Computed properties of PtHg7 (Fm-3m)

PtHg7 was modelled from PtAg7 (Fm-3m) by replacing Ag by Hg.

Method
We optimised the atoms and lattice with plane-wave r2SCAN in VASP, keeping the symmetry. For comparison we relaxed it with PBEsol (VASP) and the machine-learned potential MACE-MPA-0.

Computing times, on virtual CPUs of a shared Intel Xeon server
Method | k-points | One run
r2SCAN (VASP) | 9×9×9 | not given
r2SCAN (GPAW) | 9×9×9 | 17 min on 8 CPUs
PBEsol (VASP) | 9×9×9 | not given
rMS-RPBEl (VASP) | 9×9×9 | not given
MACE-MPA-0 | n/a | under 1 s on 1 CPU
One run is the wall time to compute the 8-atom cell from scratch, at fixed geometry with those k-points, plus any analysis of its bands, orbitals and charges, which differs between methods.

A machine-learned potential finds that this structure, once disturbed, distorts and gains at least 175 meV per atom. The density of states is a broadened average over interpolated bands, and can be 20% or more from the value at the Fermi level itself.

Properties
Property | r2SCAN | PBEsol | MACE-MPA-0
Formation energy (eV/atom) | 0.190 | 0.128 | 0.172
Volume per atom (Å³) | 22.08 | 20.73 | 23.01
Density of states at E_F (states/eV per atom) | 0.44 | 0.47 | n/a

It has no band gap in r2SCAN, and the states at the Fermi level are mainly Hg s and Pt d.

Stability
At 0 K, MACE-MPA-0 finds it unstable, with imaginary vibration at the zone centre (down to 33i cm⁻¹). In r2SCAN it is unstable against its elements.

Structure
Cubic, Fm-3m (No. 225), with a = 8.906 Å
Hg 4b (0, 0, 1/2), 24d (0, 1/4, 1/4)
Pt 4a (0, 0, 0)